Crystal record: RhNi3Al4 (P4/mmm)

This crystal was built from PtNi3Al4 (P4/mmm) by replacing Pt by Rh.

Method
PBEsol: plane-wave DFT (VASP), gave the structure
SevenNet-0: machine-learned potential, relaxed for itself

Computing times, on virtual CPUs of a shared server
Method | k-points | One run
PBEsol (VASP) | 13×13×3 | not given
MS2 (GPAW) | 13×13×3 | 3.5 min on 8 CPUs
SevenNet-0 | n/a | under 1 s on 1 CPU
One run is the wall time to compute the 8-atom cell from scratch, at fixed geometry with those k-points, plus any analysis of its bands, orbitals and charges, which differs between methods.

The density of states is a broadened average over interpolated bands, and can be 20% or more from the value at the Fermi level itself. The properties listed below are for a state with no moment on Ni.

Properties
Formation energy (eV/atom): PBEsol gives −0.777, SevenNet-0 gives −0.779
Volume per atom (Å³): PBEsol gives 12.11, SevenNet-0 gives 12.45
Bulk modulus (GPa): SevenNet-0 gives 170
Density of states at E_F (states/eV per atom): PBEsol gives 0.34

It has no band gap in PBEsol, and the states at the Fermi level are mainly Ni d.

Stability
At 0 K, SevenNet-0 finds no imaginary vibration in a supercell of 32 atoms.

Structure
The crystal is tetragonal (P4/mmm). Its primitive cell in fractional coordinates:
a, b, c = 2.897, 2.897, 11.546 Å; α, β, γ = 90°, 90°, 90°
Al 0 0 0.8669
Al 0 0 0.1331
Al 0 0 0.3775
Al 0 0 0.6225
Ni 0.5 0.5 0.2544
Ni 0.5 0.5 0.5
Ni 0.5 0.5 0.7456
Rh 0.5 0.5 0